Computed properties of MoTiN2 (R3m)

MoTiN2 was derived from HfTiN2 (R3m; itself made from HfN by substitution) by replacing Hf by Mo.

Method
We optimised the atoms and lattice with plane-wave PBEsol in VASP, keeping the symmetry. For comparison we relaxed it with the machine-learned potential PET-OMAD-S.

Computing times, on virtual CPUs of a shared server
Method | k-points | One run
PBEsol (VASP) | 14×14×14 | 2.7 min on 1 CPU
r2SCAN+rVV10 (VASP) | 14×14×14 | 13 min on 2 CPUs
PET-OMAD-S | n/a | under 1 s on 1 CPU
One run is the wall time to compute the 4-atom cell from scratch, at fixed geometry with those k-points, plus any analysis of its bands, orbitals and charges, which differs between methods.

A machine-learned potential finds that this structure, once disturbed, distorts and gains at least 30 meV per atom. The plasma energy is the unscreened one, from the bands' slopes on the Fermi surface, which was sampled on a fine grid of its own, and not on the k-mesh. It is not the plasmon's energy, which is shifted by transitions between bands. Among metals that have been measured, Drude fits to optical data mostly come within 10% of such values for simple and noble metals. They are up to about 40% lower for transition metals and their compounds, and lower still for strongly correlated ones. The mean over directions is a root mean square. The product ρλ of resistivity and mean free path follows from the Fermi surface alone, which was sampled on a fine grid of its own, and not on the k-mesh. It assumes one mean free path λ for all electrons, and gives neither ρ nor λ by itself. The smaller it is, the less resistivity a thin film's or wire's surfaces add. As a guide to real films it is rough: among metals that have been measured, fits to resistivity against thickness match it for some, and are larger for most, at times tenfold. The mean over directions is a harmonic one.

Structure
data_MoTiN2
_symmetry_space_group_name_H-M 'R3m'
_symmetry_Int_Tables_number 160
_cell_length_a 3.088
_cell_length_b 3.088
_cell_length_c 17.1
_cell_angle_alpha 90
_cell_angle_beta 90
_cell_angle_gamma 120
loop_
_atom_site_label
_atom_site_fract_x
_atom_site_fract_y
_atom_site_fract_z
N1 0 0 0.6253
N2 0 0 0.1147
Ti1 0 0 0.0027
Mo1 0 0 0.5073

Stability
At 0 K, PET-OMAD-S finds it unstable against strain.

Properties
Formation energy (eV/atom): PBEsol gives −0.920, PET-OMAD-S gives −0.912
Volume per atom (Å³): PBEsol gives 11.77, PET-OMAD-S gives 11.73
Drude plasma energy (mean over directions), in eV: PBEsol gives 2.36
Resistivity times mean free path, ρλ (mean over directions), in 10⁻¹⁶ Ω m²: PBEsol gives 27.6

It has no band gap in PBEsol, and the states at the Fermi level are mainly Mo d and Ti d.